Relaxed structures: SnSSe

Sheets with different numbers of (100) layers were taken from layered SnSSe, stacked as in the bulk. Indices refer to the conventional cell of the ordered crystal (P21/m). On the hexagonal axes of the simpler crystal in which S and Se aren't told apart, (100) is of the type {0001}. Each sheet stands free in vacuum, and its atoms and in-plane lattice relaxed.

A sheet of SnSSe (P21/m), 1 layer, relaxed in r2SCAN+D3(BJ) (VASP):
6
Lattice="3.7424 0 0 0 6.4654 0 0 0 16.21" pbc="T T F"
Se 2.807 2.696 6.504
S 0.936 5.928 6.664
Sn 0.936 1.593 8.105
Sn 2.807 4.872 8.105
S 2.807 0.537 9.546
Se 0.936 3.769 9.706

A sheet of SnSSe (P21/m), 2 layers, relaxed in r2SCAN+D3(BJ) (VASP):
12
Lattice="3.7437 0 0 0 6.469 0 0 0 22.1338" pbc="T T F"
Se 2.808 2.698 6.401
S 0.936 5.945 6.554
Sn 0.936 1.6 8.008
Sn 2.808 4.883 7.988
S 2.808 0.536 9.445
Se 0.936 3.786 9.591
Se 2.808 2.63 12.543
S 0.936 5.879 12.689
Sn 0.936 1.533 14.146
Sn 2.808 4.816 14.126
S 2.808 0.47 15.58
Se 0.936 3.718 15.732
